Computed properties of WPd7 (I4/mmm)

The starting structure is a calculated one from the Alexandria database (agm005548115).

The geometry is from r2SCAN (VASP, 450 eV cutoff) under symmetry constraints. Values from PBEsol (VASP) and the machine-learned potential PET-MAD-S 1.6 follow a separate relaxation.

Computing times, on virtual CPUs of a shared Intel Xeon server
Method | k-points | One run
r2SCAN (VASP) | 9×9×9 | not given
r2SCAN (GPAW) | 9×9×9 | 31 min on 8 CPUs
PBEsol (VASP) | 9×9×9 | not given
TM (VASP) | 9×9×9 | not given
PET-MAD-S 1.6 | n/a | under 1 s on 1 CPU
One run is the wall time to compute the 8-atom cell from scratch, at fixed geometry with those k-points, plus any analysis of its bands, orbitals and charges, which differs between methods.

The density of states is a broadened average over interpolated bands, and can be 20% or more from the value at the Fermi level itself. The k-mesh alone can make changes of about 3% in the density of states, so its trend here is hardly resolved.

The crystal is tetragonal (I4/mmm). Its primitive cell in JSON:
{"lattice_angstrom": [[-3.9318, 0.0, 0.0], [0.0, 3.9318, 0.0], [1.9659, -1.9659, -7.7468]], "species": ["Pd", "Pd", "Pd", "Pd", "Pd", "Pd", "Pd", "W"], "fractional": [[0.5, 0.5, 0.0], [0.7477, 0.7477, 0.4955], [0.2523, 0.2523, 0.5045], [0.8803, 0.3803, 0.7606], [0.1197, 0.6197, 0.2394], [0.3803, 0.8803, 0.7606], [0.6197, 0.1197, 0.2394], [0.0, 0.0, 0.0]]}

Property | Method and value
Formation energy (eV/atom) | r2SCAN gives −0.063, PBEsol gives −0.093, PET-MAD-S 1.6 gives −0.071
Volume per atom (Å³) | r2SCAN gives 14.97, PBEsol gives 14.58, PET-MAD-S 1.6 gives 14.93
Bulk modulus (GPa) | PET-MAD-S 1.6 gives 192
Density of states at E_F (states/eV per atom) | r2SCAN gives 0.70, PBEsol gives 0.73

It has no band gap in r2SCAN, and the states at the Fermi level are mainly Pd d and W d.

At 0 K, PET-MAD-S 1.6 finds no imaginary vibration in a supercell of 32 atoms.